Relaxed structures: As4S4TeSe

A uniaxial stress strained As4S4TeSe along [100]. Positive strain is tensile. Indices refer to the conventional cell of the ordered crystal (Imm2). The atoms and the rest of the lattice relaxed, so that the only stress is the imposed one.

As4S4TeSe (Imm2), relaxed in rev-vdW-DF2 (Quantum ESPRESSO):
{"group": "Imm2", "cell": {"a": 6.327, "b": 6.378, "c": 13.308}, "sites": [["As", "4c", 0.2411, 0.5, 0.4073], ["As", "4d", 0, 0.244, 0.6583], ["S", "4c", 0.245, 0, 0.1432], ["S", "4d", 0, 0.2534, 0.8889], ["Se", "2b", 0, 0.5, 0.2529], ["Te", "2a", 0, 0, 0.4852]]}

As4S4TeSe (Imm2), relaxed in LDA (CP2K) (doubtful: it relaxed to a cell whose proportions differ from the given one's by over 8%):
{"group": "Imm2", "cell": {"a": 6.174, "b": 6.21, "c": 12.252}, "sites": [["As", "4c", 0.2345, 0.5, 0.4093], ["As", "4d", 0, 0.2382, 0.6622], ["S", "4c", 0.2416, 0, 0.1489], ["S", "4d", 0, 0.2569, 0.894], ["Se", "2b", 0, 0.5, 0.2359], ["Te", "2a", 0, 0, 0.4684]]}

As4S4TeSe (Imm2), -3% uniaxial strain along [100], relaxed in r2SCAN+D3(BJ) (VASP):
{"group": "Imm2", "cell": {"a": 6.106, "b": 6.399, "c": 14.043}, "sites": [["As", "4c", 0.2435, 0.5, 0.4049], ["As", "4d", 0, 0.2488, 0.656], ["S", "4c", 0.244, 0, 0.1384], ["S", "4d", 0, 0.2509, 0.8851], ["Se", "2b", 0, 0.5, 0.2637], ["Te", "2a", 0, 0, 0.5006]]}

As4S4TeSe (Imm2), -3% uniaxial strain along [100], relaxed in rev-vdW-DF2 (Quantum ESPRESSO):
{"group": "Imm2", "cell": {"a": 6.138, "b": 6.427, "c": 13.258}, "sites": [["As", "4c", 0.2383, 0.5, 0.407], ["As", "4d", 0, 0.2436, 0.6591], ["S", "4c", 0.2407, 0, 0.1429], ["S", "4d", 0, 0.255, 0.89], ["Se", "2b", 0, 0.5, 0.2494], ["Te", "2a", 0, 0, 0.4859]]}

As4S4TeSe (Imm2), -3% uniaxial strain along [100], relaxed in LDA (CP2K) (doubtful: it relaxed to a cell whose proportions differ from the given one's by over 8%):
{"group": "Imm2", "cell": {"a": 5.989, "b": 6.269, "c": 12.259}, "sites": [["As", "4c", 0.2328, 0.5, 0.4092], ["As", "4d", 0, 0.2377, 0.6628], ["S", "4c", 0.238, 0, 0.148], ["S", "4d", 0, 0.2586, 0.8946], ["Se", "2b", 0, 0.5, 0.2339], ["Te", "2a", 0, 0, 0.4701]]}

As4S4TeSe (Imm2), -1.5% uniaxial strain along [100], relaxed in r2SCAN+D3(BJ) (VASP):
{"group": "Imm2", "cell": {"a": 6.201, "b": 6.38, "c": 14.075}, "sites": [["As", "4c", 0.2451, 0.5, 0.4052], ["As", "4d", 0, 0.249, 0.6555], ["S", "4c", 0.2462, 0, 0.1384], ["S", "4d", 0, 0.25, 0.8847], ["Se", "2b", 0, 0.5, 0.2655], ["Te", "2a", 0, 0, 0.5002]]}

As4S4TeSe (Imm2), -1.5% uniaxial strain along [100], relaxed in rev-vdW-DF2 (Quantum ESPRESSO):
{"group": "Imm2", "cell": {"a": 6.233, "b": 6.401, "c": 13.278}, "sites": [["As", "4c", 0.2395, 0.5, 0.4071], ["As", "4d", 0, 0.2438, 0.6587], ["S", "4c", 0.2427, 0, 0.1431], ["S", "4d", 0, 0.2542, 0.8895], ["Se", "2b", 0, 0.5, 0.251], ["Te", "2a", 0, 0, 0.4854]]}

As4S4TeSe (Imm2), -1.5% uniaxial strain along [100], relaxed in LDA (CP2K) (doubtful: it relaxed to a cell whose proportions differ from the given one's by over 8%):
{"group": "Imm2", "cell": {"a": 6.082, "b": 6.238, "c": 12.249}, "sites": [["As", "4c", 0.2335, 0.5, 0.4093], ["As", "4d", 0, 0.238, 0.6625], ["S", "4c", 0.2397, 0, 0.1485], ["S", "4d", 0, 0.2576, 0.8944], ["Se", "2b", 0, 0.5, 0.2348], ["Te", "2a", 0, 0, 0.4691]]}

As4S4TeSe (Imm2), +1.5% uniaxial strain along [100], relaxed in r2SCAN+D3(BJ) (VASP):
{"group": "Imm2", "cell": {"a": 6.348, "b": 6.389, "c": 14.151}, "sites": [["As", "4c", 0.2492, 0, 0.3453], ["As", "4d", 0, 0.2511, 0.0944], ["S", "4c", 0.2486, 0, 0.1164], ["S", "4d", 0, 0.2512, 0.8619], ["Se", "2b", 0, 0.5, 0.2306], ["Te", "2a", 0, 0, 0.5003]]}

As4S4TeSe (Imm2), +1.5% uniaxial strain along [100], relaxed in rev-vdW-DF2 (Quantum ESPRESSO):
{"group": "Imm2", "cell": {"a": 6.358, "b": 6.423, "c": 13.352}, "sites": [["As", "4c", 0.2442, 0, 0.3422], ["As", "4d", 0, 0.257, 0.0926], ["S", "4c", 0.2472, 0.5, 0.6119], ["S", "4d", 0, 0.2474, 0.8568], ["Se", "2b", 0, 0.5, 0.245], ["Te", "2a", 0, 0, 0.5149]]}

As4S4TeSe (Imm2), +1.5% uniaxial strain along [100], relaxed in LDA (CP2K) (doubtful: it relaxed to a cell whose proportions differ from the given one's by over 8%):
{"group": "Imm2", "cell": {"a": 6.185, "b": 6.267, "c": 12.264}, "sites": [["As", "4c", 0.2383, 0, 0.3382], ["As", "4d", 0, 0.2642, 0.0906], ["S", "4c", 0.2437, 0.5, 0.6065], ["S", "4d", 0, 0.2436, 0.8507], ["Se", "2b", 0, 0.5, 0.2627], ["Te", "2a", 0, 0, 0.5322]]}

As4S4TeSe (Imm2), +3% uniaxial strain along [100], relaxed in r2SCAN+D3(BJ) (VASP):
{"group": "Imm2", "cell": {"a": 6.337, "b": 6.484, "c": 14.202}, "sites": [["As", "4c", 0.2493, 0, 0.3458], ["As", "4d", 0, 0.2489, 0.0942], ["S", "4c", 0.2481, 0, 0.1171], ["S", "4d", 0, 0.2539, 0.862], ["Se", "2b", 0, 0.5, 0.2285], ["Te", "2a", 0, 0, 0.5003]]}

As4S4TeSe (Imm2), +3% uniaxial strain along [100], relaxed in rev-vdW-DF2 (Quantum ESPRESSO):
{"group": "Imm2", "cell": {"a": 6.342, "b": 6.517, "c": 13.404}, "sites": [["As", "4c", 0.2443, 0, 0.3427], ["As", "4d", 0, 0.2549, 0.0924], ["S", "4c", 0.2477, 0.5, 0.6128], ["S", "4d", 0, 0.2499, 0.8569], ["Se", "2b", 0, 0.5, 0.2426], ["Te", "2a", 0, 0, 0.5147]]}

As4S4TeSe (Imm2), +3% uniaxial strain along [100], relaxed in LDA (CP2K) (doubtful: it relaxed to a cell whose proportions differ from the given one's by over 8%):
{"group": "Imm2", "cell": {"a": 6.162, "b": 6.36, "c": 12.286}, "sites": [["As", "4c", 0.2385, 0, 0.3386], ["As", "4d", 0, 0.2625, 0.0905], ["S", "4c", 0.2441, 0.5, 0.6072], ["S", "4d", 0, 0.2459, 0.8504], ["Se", "2b", 0, 0.5, 0.261], ["Te", "2a", 0, 0, 0.5324]]}

As4S4TeSe (Imm2), +3% uniaxial strain along [100], other dimensions held, relaxed in r2SCAN+D3(BJ) (VASP):
{"group": "Imm2", "cell": {"a": 6.362, "b": 6.484, "c": 14.1}, "sites": [["As", "4c", 0.2496, 0, 0.3456], ["As", "4d", 0, 0.2492, 0.0942], ["S", "4c", 0.2473, 0, 0.1165], ["S", "4d", 0, 0.2542, 0.8616], ["Se", "2b", 0, 0.5, 0.2299], ["Te", "2a", 0, 0, 0.5012]]}

As4S4TeSe (Imm2), +3% uniaxial strain along [100], other dimensions held, relaxed in rev-vdW-DF2 (Quantum ESPRESSO):
{"group": "Imm2", "cell": {"a": 6.378, "b": 6.517, "c": 13.31}, "sites": [["As", "4c", 0.2447, 0, 0.3425], ["As", "4d", 0, 0.2552, 0.0924], ["S", "4c", 0.2488, 0.5, 0.612], ["S", "4d", 0, 0.2504, 0.8565], ["Se", "2b", 0, 0.5, 0.2442], ["Te", "2a", 0, 0, 0.5158]]}

As4S4TeSe (Imm2), +3% uniaxial strain along [100], other dimensions held, relaxed in LDA (CP2K) (doubtful: it relaxed to a cell whose proportions differ from the given one's by over 8%):
{"group": "Imm2", "cell": {"a": 6.21, "b": 6.36, "c": 12.251}, "sites": [["As", "4c", 0.2391, 0, 0.3385], ["As", "4d", 0, 0.2625, 0.0907], ["S", "4c", 0.2454, 0.5, 0.6067], ["S", "4d", 0, 0.2467, 0.8504], ["Se", "2b", 0, 0.5, 0.2618], ["Te", "2a", 0, 0, 0.5325]]}
